Relaxed structures: NiBr2

Sheets with different numbers of (0001) layers were taken from layered NiBr2, stacked as in the bulk. Each sheet stands free in vacuum, and its atoms and in-plane lattice relaxed.

A sheet of NiBr2 (R-3m), 1 layer, spin-polarized, relaxed in PBE+D3(BJ) (VASP):
3
Lattice="3.6389 0 0 -1.8195 3.1514 0 0 0 15.8135" pbc="T T F"
Br 1.819 1.05 6.492
Ni 0 0 7.907
Br 0 2.101 9.321

A sheet of NiBr2 (R-3m), 2 layers, spin-polarized, relaxed in PBE+D3(BJ) (VASP):
6
Lattice="3.6388 0 0 -1.8194 3.1513 0 0 0 21.8619" pbc="T T F"
Br 1.819 1.05 6.469
Ni 0 0 7.884
Br 0 2.101 9.292
Br 0 0 12.57
Ni 0 2.101 13.978
Br 1.819 1.05 15.393

A sheet of NiBr2 (R-3m), 3 layers, spin-polarized, relaxed in PBE+D3(BJ) (VASP):
9
Lattice="3.6401 0 0 -1.82 3.1524 0 0 0 27.9104" pbc="T T F"
Br 1.82 1.051 6.484
Ni 0 0 7.899
Br 0 2.102 9.305
Br 0 0 12.549
Ni 0 2.102 13.955
Br 1.82 1.051 15.362
Br 0 2.102 18.605
Ni 1.82 1.051 20.011
Br 0 0 21.426

A sheet of NiBr2 (R-3m), 4 layers, spin-polarized, relaxed in PBE+D3(BJ) (VASP):
12
Lattice="3.6398 0 0 -1.8199 3.1521 0 0 0 33.9588" pbc="T T F"
Br 1.82 1.051 6.492
Ni 0 0 7.907
Br 0 2.101 9.313
Br 0 0 12.551
Ni 0 2.101 13.958
Br 1.82 1.051 15.365
Br 0 2.101 18.594
Ni 1.82 1.051 20.001
Br 0 0 21.407
Br 1.82 1.051 24.646
Ni 0 0 26.052
Br 0 2.101 27.467
